Tetragonal CrCo2CuN from first principles

CrCo2CuN was built from FeCo2PdN (P4/mmm) by replacing Fe by Cr, then replacing Pd by Cu.

PBEsol: plane-wave DFT (VASP), gave the structure
SevenNet-l3i5: machine-learned potential, relaxed for itself

Computing times, on virtual CPUs of a shared Intel Xeon server
Method | k-points | One run
PBEsol (VASP) | 10×10×10 | not given
r2SCAN (VASP) | 10×10×10 | not given
SevenNet-l3i5 | n/a | under 1 s on 1 CPU
PBEsol+DMFT (w2dynamics) | 16×16×16 | 11 min on 8 CPUs
One run is the wall time to compute the 5-atom cell from scratch, at fixed geometry with those k-points, plus any analysis of its bands, orbitals and charges, which differs between methods. DMFT's k-points and times are for primitive cells, which can have fewer atoms, and one run covers its bands and all the iterations of its loop.

The anisotropy is the energy with the spins across an axis, as a mean over such directions, less that with them along it. Here that axis is the crystal's main axis of symmetry. It is the spin-orbit part alone, with no dipolar or shape energy, for a perfectly ordered crystal at 0 K, from the magnetic force theorem on a finer k-mesh than the one listed (in the first method, 18×18×17). In tests on 17 metals, PBEsol gave the measured sign for 16, but came within a factor of two for only 10. Bulk CrCo2CuN was computed with parallel spins. At its relaxed geometry under PBEsol, the lower of two antiparallel starts ends about 25 meV per magnetic atom higher, and no other order was tried.

The crystal is tetragonal (P4/mmm). Its primitive cell in JSON:
{"lattice_angstrom": [[0.0, 2.6119, -2.6119], [0.0, 2.6119, 2.6119], [3.7414, 0.0, 0.0]], "species": ["N", "Cr", "Co", "Co", "Cu"], "fractional": [[0.0, 0.0, 0.5], [0.0, 0.0, 0.0], [0.0, 0.5, 0.5], [0.5, 0.0, 0.5], [0.5, 0.5, 0.0]]}

Method | Formation energy (eV/atom) | Spin moment per atom (μB) | Volume per atom (Å³) | Magnetocrystalline anisotropy (positive for an easy axis), in meV/atom
PBEsol | −0.101 | 0.75 | 10.21 | 0.007
SevenNet-l3i5 | −0.132 | n/a | 10.45 | n/a

It has no band gap in PBEsol, and the states at the Fermi level are mainly Co d and Cr d. r2SCAN in the program VASP disagrees on the spin moment per atom, giving 1.09 μB. The hybrid HSE06 in the program VASP has no result, as it failed a test of convergence. Dynamical mean-field theory (PBEsol+DMFT in w2dynamics; U = 8.1 eV and J = 0.88 eV on Co d; U = 5.7 eV and J = 0.7 eV on Cr d; a static U of 6 eV on N p) describes the paramagnet at 600 K. Such results depend on U and J, and some true Mott insulators stay metals. The paramagnet is a metal whose quasiparticles are damped, so its mass enhancement is rough. It has a mass enhancement of 2.9 and unscreened d moments of up to 1.9 μB.

At 0 K, PBEsol finds no imaginary vibration at the zone centre, though SevenNet-l3i5 finds it unstable, with imaginary vibration in a supercell of 40 atoms (down to 91i cm⁻¹).